Relaxed structures: HfV2Ta6C6

In HfV2Ta6C6, every V atom was replaced by Al or Nb. Each began in the structure of HfV2Ta6C6, and the atoms and the lattice relaxed within its symmetry.

HfAl2Ta6C6 (Immm), relaxed in PBEsol (VASP):
{"group": "Immm", "cell": {"a": 4.339, "b": 9.256, "c": 9.45}, "sites": [["Al", "4i", 0, 0, 0.3318], ["C", "4h", 0, 0.1568, 0.5], ["C", "8l", 0, 0.1673, 0.171], ["Hf", "2a", 0, 0, 0], ["Ta", "4g", 0, 0.3303, 0], ["Ta", "8l", 0, 0.3204, 0.3362]]}

HfNb2Ta6C6 (Immm), relaxed in PBEsol (VASP):
{"group": "Immm", "cell": {"a": 4.398, "b": 9.387, "c": 9.429}, "sites": [["C", "4i", 0, 0, 0.1678], ["C", "8l", 0, 0.3319, 0.1684], ["Hf", "2d", 0, 0.5, 0], ["Nb", "4g", 0, 0.1649, 0], ["Ta", "4j", 0, 0.5, 0.3251], ["Ta", "8l", 0, 0.1678, 0.3221]]}
